Relaxed structures: NbCu

In NbCu, every Cu atom was replaced by Rh or Pt. Each began in the structure of NbCu, and the atoms and the lattice relaxed within its symmetry.

NbCu (P63/mmc), relaxed in r2SCAN (our DFT code):
{"group": "P6_3/mmc", "cell": {"a": 4.009, "c": 4.689}, "sites": [["Cu", "2a", 0, 0, 0], ["Nb", "2c", "1/3", "2/3", 0.25]]}

NbCu (P63/mmc), relaxed in PW91 (VASP):
{"group": "P6_3/mmc", "cell": {"a": 4.052, "c": 4.722}, "sites": [["Cu", "2a", 0, 0, 0], ["Nb", "2c", "1/3", "2/3", 0.25]]}

NbCu (P63/mmc), relaxed in r2SCAN+SOC (our DFT code):
{"group": "P6_3/mmc", "cell": {"a": 4.01, "c": 4.687}, "sites": [["Cu", "2a", 0, 0, 0], ["Nb", "2c", "1/3", "2/3", 0.25]]}

NbRh (P63/mmc), relaxed in r2SCAN (our DFT code):
{"group": "P6_3/mmc", "cell": {"a": 3.902, "c": 5.392}, "sites": [["Nb", "2c", "1/3", "2/3", 0.25], ["Rh", "2a", 0, 0, 0]]}

NbRh (P63/mmc), relaxed in PBEsol (our DFT code):
{"group": "P6_3/mmc", "cell": {"a": 3.883, "c": 5.347}, "sites": [["Nb", "2c", "1/3", "2/3", 0.25], ["Rh", "2a", 0, 0, 0]]}

NbRh (P63/mmc), relaxed in PW91 (VASP):
{"group": "P6_3/mmc", "cell": {"a": 3.943, "c": 5.418}, "sites": [["Nb", "2c", "1/3", "2/3", 0.25], ["Rh", "2a", 0, 0, 0]]}

NbRh (P63/mmc), relaxed in r2SCAN+SOC (our DFT code):
{"group": "P6_3/mmc", "cell": {"a": 3.903, "c": 5.392}, "sites": [["Nb", "2c", "1/3", "2/3", 0.25], ["Rh", "2a", 0, 0, 0]]}

NbPt (P63/mmc), unstable to distortion according to a learned potential, relaxed in PBEsol (our DFT code):
{"group": "P6_3/mmc", "cell": {"a": 4.024, "c": 5.312}, "sites": [["Nb", "2c", "1/3", "2/3", 0.25], ["Pt", "2a", 0, 0, 0]]}

NbPt (P63/mmc), unstable to distortion according to a learned potential, relaxed in PW91 (VASP):
{"group": "P6_3/mmc", "cell": {"a": 4.086, "c": 5.386}, "sites": [["Nb", "2c", "1/3", "2/3", 0.25], ["Pt", "2a", 0, 0, 0]]}

NbPt (P63/mmc), unstable to distortion according to a learned potential, relaxed in r2SCAN+SOC (our DFT code):
{"group": "P6_3/mmc", "cell": {"a": 4.046, "c": 5.341}, "sites": [["Nb", "2c", "1/3", "2/3", 0.25], ["Pt", "2a", 0, 0, 0]]}

NbPt (P63/mmc), held on the lattice of NbCu, relaxed in r2SCAN (our DFT code):
{"group": "P6_3/mmc", "cell": {"a": 4.009, "c": 4.689}, "sites": [["Nb", "2c", "1/3", "2/3", 0.25], ["Pt", "2a", 0, 0, 0]]}

NbPt (P63/mmc), held on the lattice of NbCu, relaxed in PBEsol (our DFT code):
{"group": "P6_3/mmc", "cell": {"a": 3.982, "c": 4.664}, "sites": [["Nb", "2c", "1/3", "2/3", 0.25], ["Pt", "2a", 0, 0, 0]]}

NbPt (P63/mmc), held on the lattice of NbCu, relaxed in PW91 (VASP):
{"group": "P6_3/mmc", "cell": {"a": 4.052, "c": 4.721}, "sites": [["Nb", "2c", "1/3", "2/3", 0.25], ["Pt", "2a", 0, 0, 0]]}

NbPt (P63/mmc), held on the lattice of NbCu, relaxed in r2SCAN+SOC (our DFT code):
{"group": "P6_3/mmc", "cell": {"a": 4.01, "c": 4.687}, "sites": [["Nb", "2c", "1/3", "2/3", 0.25], ["Pt", "2a", 0, 0, 0]]}
